Orthorhombic NbW3Mo2 from first principles

The starting structure is a calculated one from the Alexandria database (agm005598044).

Method
Structure relaxed by r2SCAN in our DFT code. Also run on that structure: the hybrid HSE06 (our DFT code). Relaxed separately: PBEsol (our DFT code).

Computing times, on virtual CPUs of a shared AMD EPYC server
Method | k-points | One run
r2SCAN (our DFT code) | 8×8×8 | 1.8 min on 2 CPUs
r2SCAN (VASP) | 8×8×8 | not given
PBEsol (our DFT code) | 8×8×8 | 1.8 min on 1 CPU
r2SCAN+SOC (our DFT code) | 8×8×8 | 1.8 min on 4 CPUs
HSE06 (our DFT code) | 8×8×8 | 1.7 min on 16 CPUs
HISS (our DFT code) | 8×8×8 | 1.9 min on 16 CPUs
One run is the wall time to compute the 12-atom cell from scratch, at fixed geometry with those k-points, plus any analysis of its bands, orbitals and charges, which differs between methods.

HSE06 tends to make a metal's bands too wide and its moments too large, so a GGA is often nearer to measurement. The density of states is a broadened average over interpolated bands, and can be 20% or more from the value at the Fermi level itself.

Structure
The crystal is orthorhombic (Imma). Its primitive cell in POSCAR format:
NbW3Mo2
1.0
-2.2456 4.7775 4.5051
2.2456 -4.7775 4.5051
2.2456 4.7775 -4.5051
Nb Mo W
2 4 6
Direct
0.3746 0.1246 0.25
0.6254 0.8754 0.75
0.4576 0.377 0.0807
0.5424 0.623 0.9193
0.7963 0.377 0.4193
0.2037 0.623 0.5807
0.8757 0.6257 0.25
0.1243 0.3743 0.75
0.9555 0.8729 0.0826
0.0445 0.1271 0.9174
0.2903 0.8729 0.4174
0.7097 0.1271 0.5826

Properties
Formation energy (eV/atom): r2SCAN gives −0.066, PBEsol gives −0.066
Volume per atom (Å³): r2SCAN gives 16.11, PBEsol gives 15.83
Bulk modulus (GPa): PBEsol gives 284
Density of states within 0.4 eV of E_F (states/eV per atom): r2SCAN gives 0.43, HSE06 gives 0.35, PBEsol gives 0.47
Shear modulus (GPa): PBEsol gives 129
Debye temperature from elasticity (K): PBEsol gives 394

It has no band gap in r2SCAN, and the states at the Fermi level are mainly W d and Mo d. It has none in HSE06 or HISS either. The machine-learned potential SevenNet-l3i5 disagrees on the shear modulus, giving 66 GPa.

Stability
At 0 K, PBEsol finds no imaginary vibration at the zone centre.